NaAgO (P4/mmm)

NaAgO was derived from Na2O (Fm-3m) by making a 2 + 2 superlattice of Na and Ag (001) planes.

Method
We optimised the atoms and lattice with plane-wave PBEsol in GPAW, keeping the symmetry. For comparison we relaxed it with the machine-learned potential MACE-MPA-0 and r2SCAN (VASP).

Computing times, on virtual CPUs of a shared server
Method | k-points | One run
PBEsol (GPAW) | 6×6×2 | 2.4 min on 4 CPUs
r2SCAN (VASP) | 6×6×2 | not given
MACE-MPA-0 | n/a | under 1 s on 1 CPU
One run is the wall time to compute the 12-atom cell from scratch, at fixed geometry with those k-points, plus any analysis of its bands, orbitals and charges, which differs between methods.

A machine-learned potential finds that this structure, once disturbed, distorts and gains at least 147 meV per atom.

Properties
Method | Formation energy (eV/atom) | Volume per atom (Å³)
PBEsol | −0.497 | 14.57
MACE-MPA-0 | −0.654 | 15.31
r2SCAN | −0.671 | 14.68

It has no band gap in PBEsol.

Stability
At 0 K, PBEsol finds it unstable, with imaginary vibration at the zone centre (down to 150i cm⁻¹).

Structure
data_NaAgO
_symmetry_space_group_name_H-M 'P4/mmm'
_symmetry_Int_Tables_number 123
_cell_length_a 3.924
_cell_length_b 3.924
_cell_length_c 11.361
_cell_angle_alpha 90
_cell_angle_beta 90
_cell_angle_gamma 90
loop_
_atom_site_label
_atom_site_fract_x
_atom_site_fract_y
_atom_site_fract_z
O1 0 0 0.2342
O2 0.5 0.5 0
O3 0.5 0.5 0.5
Ag1 0 0.5 0.3717
Na1 0 0.5 0.122